Relaxed structures: In3Ga5P6As2

In In3Ga5P6As2, every Ga atom was replaced by B or Al. Each began in the structure of In3Ga5P6As2, and the atoms and the lattice relaxed within its symmetry.

In3Al5P6As2 (R3m), relaxed in PBEsol (VASP):
{"group": "R3m", "cell": {"a": 4.008, "c": 78.842}, "sites": [["Al", "3a", 0, 0, 0.1271], ["Al", "3a", 0, 0, 0.2474], ["Al", "3a", 0, 0, 0.4997], ["Al", "3a", 0, 0, 0.7546], ["Al", "3a", 0, 0, 0.8723], ["As", "3a", 0, 0, 0.2162], ["As", "3a", 0, 0, 0.7236], ["In", "3a", 0, 0, 0.3767], ["In", "3a", 0, 0, 0.6221], ["In", "3a", 0, 0, 0.9995], ["P", "3a", 0, 0, 0.097], ["P", "3a", 0, 0, 0.3447], ["P", "3a", 0, 0, 0.4696], ["P", "3a", 0, 0, 0.5897], ["P", "3a", 0, 0, 0.8423], ["P", "3a", 0, 0, 0.9674]]}

In3Al5P6As2 (R3m), held on the lattice of In3Ga5P6As2, relaxed in PBEsol (VASP):
{"group": "R3m", "cell": {"a": 3.996, "c": 78.775}, "sites": [["Al", "3a", 0, 0, 0.1277], ["Al", "3a", 0, 0, 0.2454], ["Al", "3a", 0, 0, 0.5003], ["Al", "3a", 0, 0, 0.7526], ["Al", "3a", 0, 0, 0.8729], ["As", "3a", 0, 0, 0.2764], ["As", "3a", 0, 0, 0.7838], ["In", "3a", 0, 0, 0.0005], ["In", "3a", 0, 0, 0.3779], ["In", "3a", 0, 0, 0.6233], ["P", "3a", 0, 0, 0.0326], ["P", "3a", 0, 0, 0.1577], ["P", "3a", 0, 0, 0.4103], ["P", "3a", 0, 0, 0.5303], ["P", "3a", 0, 0, 0.6552], ["P", "3a", 0, 0, 0.903]]}
